Computed properties of KBaPbNbO6 (F-43m)

This crystal was derived from NaBaTiNbO6 (F-43m) by replacing Na by K, then replacing Ti by Zr, then replacing Zr by Pb.

The geometry is from PBEsol (VASP, 520 eV cutoff) under symmetry constraints. Single-point runs followed with the hybrid HSE06@PBE (GPAW). Values from the machine-learned potential MACE-MPA-0 follow a separate relaxation.

Computing times, on virtual CPUs of a shared AMD EPYC server
Method | k-points | One run
PBEsol (VASP) | 5×5×5 | not given
r2SCAN (GPAW) | 5×5×5 | 5.4 min on 2 CPUs
HSE06@PBE (GPAW) | 3×3×3 | 96 s on 4 CPUs
MACE-MPA-0 | n/a | under 1 s on 1 CPU
One run is the wall time to compute the 10-atom cell from scratch, at fixed geometry with those k-points, plus any analysis of its bands, orbitals and charges, which differs between methods.

Spin-orbit coupling is left out of the properties listed below, though the crystal holds Pb. A static permittivity above about 25 can be sensitive to the pseudopotential for Ba. Programs then differ by 10 to 40%, and two that agree can share an error.

Property | Method and value
Band gap (eV) | PBEsol gives 1.42, HSE06@PBE gives 3.16
Formation energy (eV/atom) | PBEsol gives −2.236, MACE-MPA-0 gives −2.226
Volume per atom (Å³) | PBEsol gives 14.16, MACE-MPA-0 gives 14.98
Mean static permittivity | PBEsol gives 36.7
Bulk modulus (GPa) | PBEsol gives 145, MACE-MPA-0 gives 126
Harmonic-mean electron mass (m_e) | PBEsol gives 0.283

In PBEsol the gap is nearly direct; the valence edge is mainly O p; the conduction edge is mainly Pb s, Nb d and O p.

At 0 K, PBEsol finds a vibration that is very soft or unstable, though PBEsol in the program GPAW finds no imaginary vibration at the zone centre.

The crystal is cubic (F-43m). Its primitive cell in extended XYZ format, in Å:
10
Lattice="-2.9252 -2.9252 4.1369 0 -5.8505 0 2.9252 -2.9252 4.1369" pbc="T T T"
O 1.398 -4.323 2.068
O -1.398 -1.527 2.068
O 0 -2.925 4.045
O 0 -2.925 0.092
O 1.398 -1.527 2.068
O -1.398 -4.323 2.068
K 0 0 0
Pb 0 -8.776 6.205
Nb 0 -2.925 2.068
Ba 0 -5.85 4.137